ScCuMnGe2 (I-4m2)

ScCuMnGe2 was derived from YCuMnGe2 (I-4m2) by replacing Y by Sc.

How was it computed?
The geometry is from PBEsol (420 eV cutoff) under symmetry constraints. Values from the hybrid HSE06, the machine-learned potential PET-OMat-S and r2SCAN follow a separate relaxation.

Computing times, on virtual CPUs of a shared AMD EPYC server
Method | k-points | One run
PBEsol | 9×9×9 | 96 s on 1 CPU
r2SCAN | 9×9×9 | 43 s on 1 CPU
HSE06 | 7×7×7 | 52 s on 6 CPUs
PET-OMat-S | n/a | under 1 s on 1 CPU
PBEsol+DMFT (w2dynamics) | 12×12×12 | not given
One run is the wall time to compute the 5-atom cell from scratch, at fixed geometry with those k-points, plus any analysis of its bands, orbitals and charges, which differs between methods. DMFT's k-points and times are for primitive cells, which can have fewer atoms, and one run covers its bands and all the iterations of its loop.

The formation energy's elemental references include antiferromagnetic fcc Mn. HSE06 tends to make a metal's bands too wide and its moments too large, so a GGA is often nearer to measurement. The density of states is a broadened average over interpolated bands, and can be 20% or more from the value at the Fermi level itself. Bulk ScCuMnGe2 was computed with parallel spins. At its relaxed geometry under PBEsol, the lower of two antiparallel starts ends about 60 meV per magnetic atom higher, and no other order was tried.

Where are the atoms?
Tetragonal, I-4m2 (No. 119), with a = 3.833 Å, c = 10.568 Å
Mn 2c (0, 1/2, 1/4)
Cu 2d (1/2, 0, 1/4)
Ge 4e (0, 0, 0.3859)
Sc 2a (0, 0, 0)

What does the calculation predict?
Formation energy (eV/atom): PBEsol gives −0.375, PET-OMat-S gives −0.355, r2SCAN gives −0.426
Spin moment per atom (μB): PBEsol gives 0.57, HSE06 gives 0.75, r2SCAN gives 0.71
Volume per atom (Å³): PBEsol gives 15.52, PET-OMat-S gives 16.25, r2SCAN gives 16.29
Bulk modulus (GPa): PBEsol gives 112, PET-OMat-S gives 103, r2SCAN gives 101
Density of states at E_F (states/eV per atom): PBEsol gives 0.60, HSE06 gives 0.32, r2SCAN gives 0.42
Shear modulus (GPa): PBEsol gives 45, PET-OMat-S gives 36, r2SCAN gives 44

It has no band gap in PBEsol, and the states at the Fermi level are mainly Mn d and Sc d. It has none in HSE06 either. Dynamical mean-field theory (PBEsol+DMFT in w2dynamics; U = 6 eV and J = 0.76 eV on Mn d) describes the paramagnet at 600 K. Such results depend on U and J. The paramagnet is a bad metal, in which d electrons of Mn scatter too strongly to form quasiparticles, so it has no mass enhancement. It has unscreened d moments of up to 2.7 μB.

What is known of its stability?
At 0 K, PBEsol finds no imaginary vibration at the zone centre.